Relaxed structures: Co2Ni2Si7Ge

In Co2Ni2Si7Ge, one Si atom in 14 (site 1 of 5) was replaced by Cu, As or In. All runs used one cell of 24 atoms, in which the atoms and the lattice relaxed.

Co2Ni2Si7Ge (Fmm2), relaxed in PBE:
{"group": "Fmm2", "cell": {"a": 7.672, "b": 7.698, "c": 10.834}, "sites": [["Co", "8d", 0.2464, 0, 0.4976], ["Ge", "4a", 0, 0, 0.1246], ["Ni", "8c", 0, 0.2458, 0.7523], ["Si", "4a", 0, 0, 0.378], ["Si", "4a", 0, 0, 0.623], ["Si", "4a", 0, 0, 0.8756], ["Si", "8b", 0.25, 0.25, 0.1223], ["Si", "8b", 0.25, 0.25, 0.3772]]}

Cu substituting for Si (site 1 of 5) in Co2Ni2Si7Ge (Fmm2), 1 in 14, relaxed in PBE:
24
Lattice="0 -3.8365 5.4505 0 -3.8365 -5.4505 7.6566 0 0" pbc="T T T"
Si 1.955 -3.789 -4.051
Si 5.702 -3.789 -4.051
Co 1.89 -5.755 -2.718
Co 5.767 -5.755 -2.718
Co 1.858 -1.918 -2.618
Co 5.799 -1.918 -2.618
Si 3.828 -1.918 -1.488
Si 0 -5.755 -1.412
Si 1.89 -3.852 -1.39
Si 5.767 -3.852 -1.39
Si 3.828 -5.755 -1.346
Si 0 -1.918 -1.305
Ni 3.828 -3.803 -0.103
Ni 0 -3.831 0.002
Ni 0 -0.005 0.002
Ge 0 -5.755 1.392
Cu 3.828 -5.755 1.357
Si 1.955 -3.884 1.4
Si 5.702 -3.884 1.4
Si 0 -1.918 1.38
Ge 3.828 -1.918 1.357
Si 1.89 -3.821 4.06
Si 5.767 -3.821 4.06
Ni 3.828 -3.87 5.348

As substituting for Si (site 1 of 5) in Co2Ni2Si7Ge (Fmm2), 1 in 14, relaxed in PBE:
24
Lattice="0 -3.8664 5.4492 0 -3.8664 -5.4492 7.7097 0 0" pbc="T T T"
Si 1.882 -3.904 -4.053
Si 5.828 -3.904 -4.053
Co 1.894 -5.8 -2.694
Co 5.815 -5.8 -2.694
Co 1.938 -1.933 -2.682
Co 5.772 -1.933 -2.682
Si 0 -5.8 -1.392
Si 3.855 -5.8 -1.421
Si 1.926 -3.868 -1.385
Si 5.784 -3.868 -1.385
Si 0 -1.933 -1.372
Si 3.855 -1.933 -1.352
Ni 3.855 -3.881 -0.042
Ni 0 -3.832 -0.035
Ni 0 -0.034 -0.035
Ge 0 -5.8 1.363
As 3.855 -5.8 1.38
Si 1.882 -3.829 1.396
Si 5.828 -3.829 1.396
Si 0 -1.933 1.383
Ge 3.855 -1.933 1.372
Si 1.926 -3.865 4.064
Si 5.784 -3.865 4.064
Ni 3.855 -3.851 5.407

In substituting for Si (site 1 of 5) in Co2Ni2Si7Ge (Fmm2), 1 in 14, relaxed in PBE:
24
Lattice="0 -3.8749 5.5038 0 -3.8749 -5.5038 7.7463 0 0" pbc="T T T"
Si 1.894 -3.906 -4.088
Si 5.852 -3.906 -4.088
Co 1.897 -5.812 -2.725
Co 5.849 -5.812 -2.725
Co 1.854 -1.937 -2.641
Co 5.892 -1.937 -2.641
Si 0 -5.812 -1.401
Si 3.873 -5.812 -1.45
Si 1.908 -3.879 -1.399
Si 5.838 -3.879 -1.399
Si 3.873 -1.937 -1.44
Si 0 -1.937 -1.318
Ni 3.873 -3.806 -0.131
Ni 0 -3.86 -0.003
Ni 0 -0.015 -0.003
Ge 0 -5.812 1.402
In 3.873 -5.812 1.351
Si 1.894 -3.844 1.416
Si 5.852 -3.844 1.416
Si 0 -1.937 1.403
Ge 3.873 -1.937 1.379
Si 1.908 -3.87 4.104
Si 5.838 -3.87 4.104
Ni 3.873 -3.944 5.372
